Computed properties of TaNb3C2As2 (P3m1)

This crystal was built from TiNb3C2P2 (P3m1) by replacing Ti by Ta, then replacing P by As.

How was it computed?
r2SCAN: meta-GGA DFT, gave the structure
PBEsol: plane-wave DFT, relaxed for itself
HSE12+SOC: hybrid DFT, relaxed for itself
PET-OMat-S: machine-learned potential, relaxed for itself

Computing times, on virtual CPUs of a shared Intel Xeon server
Method | k-points | One run
r2SCAN | 13×13×3 | 2.6 min on 1 CPU
PBEsol | 13×13×3 | 2.2 min on 1 CPU
r2SCAN+SOC | 13×13×3 | 4.8 min on 2 CPUs
HSE06 | 11×11×3 | 2.1 min on 6 CPUs
HSE12+SOC | 11×11×3 | 10 min on 16 CPUs
PET-OMat-S | n/a | under 1 s on 1 CPU
One run is the wall time to compute the 8-atom cell from scratch, at fixed geometry with those k-points, plus any analysis of its bands, orbitals and charges, which differs between methods.

The formation energy's elemental references include diamond-cubic C. HSE12+SOC tends to make a metal's bands too wide and its moments too large, so a GGA is often nearer to measurement. HSE12 is a refit of the screened hybrid HSE06, with more exact exchange. The density of states is a broadened average over interpolated bands, and can be 20% or more from the value at the Fermi level itself.

What does the calculation predict?
Property | Method and value
Formation energy (eV/atom) | r2SCAN gives −0.767, PBEsol gives −0.731, PET-OMat-S gives −0.634
Volume per atom (Å³) | r2SCAN gives 14.34, PBEsol gives 14.01, HSE12+SOC gives 14.04, PET-OMat-S gives 14.56
Bulk modulus (GPa) | PBEsol gives 226, PET-OMat-S gives 202
Density of states at E_F (states/eV per atom) | r2SCAN gives 0.32, PBEsol gives 0.36, HSE12+SOC gives 0.26
Shear modulus (GPa) | PBEsol gives 132, PET-OMat-S gives 127
Debye temperature from elasticity (K) | PBEsol gives 515, PET-OMat-S gives 507

It has no band gap in r2SCAN, and the states at the Fermi level are mainly Nb d. It has none in HSE06 or HSE12+SOC either.

What is known of its stability?
At 0 K, r2SCAN finds no imaginary vibration at the zone centre.

Where are the atoms?
The crystal is trigonal (P3m1). Its primitive cell in extended XYZ format, in Å:
8
Lattice="3.3413 0 0 -1.6707 2.8937 0 0 0 11.861" pbc="T T T"
C 1.671 0.965 4.737
C 1.671 0.965 10.701
As 0 0 7.708
As 0 1.929 1.762
Ta 0 0 11.787
Nb 0 0 3.621
Nb 0 1.929 5.855
Nb 0 1.929 9.557